Ta2TiNbV2C4 (Pm)

This crystal was derived from TaNbVC2 (R3m; itself made from Ta2VC2 by substitution) by making a 1 + 1 superlattice of Nb and Hf (11-20) planes, then replacing Hf by Ti.

Method
PBE: plane-wave DFT (VASP), gave the structure
MACE-MPA-0: machine-learned potential, relaxed for itself

Computing times, on virtual CPUs of a shared server
Method | k-points | Work | Runs | Total CPU time
PBE (VASP) | 10×6×4 | 4 cells of 10 atoms, relaxed | 25 | 7.6 h
MACE-MPA-0 | n/a | 4 cells of 10 atoms, relaxed, some with phonons and elastic constants | 254 | 8 min
This crystal was computed as one of a series. A total includes any relaxation, mostly from another method's geometry, and further runs for band edges, spin states, other properties or references, whose cells and meshes can differ.

The formation energy's elemental references include diamond-cubic C. The density of states is a broadened average over interpolated bands, and can be 20% or more from the value at the Fermi level itself.

Properties
Method | Formation energy (eV/atom) | Volume per atom (Å³) | Bulk modulus (GPa) | Density of states at E_F (states/eV per atom)
PBE | −0.604 | 11.87 | n/a | 0.27
MACE-MPA-0 | −0.565 | 11.89 | 253 | n/a

It has no band gap in PBE, and the states at the Fermi level are mainly V d and Ta d.

Stability
At 0 K, MACE-MPA-0 finds no imaginary vibration in a supercell of 80 atoms.

Structure
The crystal is monoclinic (Pm). Its primitive cell in POSCAR format:
Ta2TiNbV2C4
1.0
0 0 -3.0844
1.2815 -5.183 0
-7.4229 -0.0062 0
C V Ti Nb Ta
4 2 1 1 2
Direct
0 0.3879 0.1653
0.5 0.8876 0.1636
0 0.6089 0.8336
0.5 0.1135 0.832
0 0.0006 0.9996
0.5 0.4987 0.9989
0 0.2258 0.6755
0.5 0.7251 0.6723
0 0.7768 0.3295
0.5 0.2751 0.3296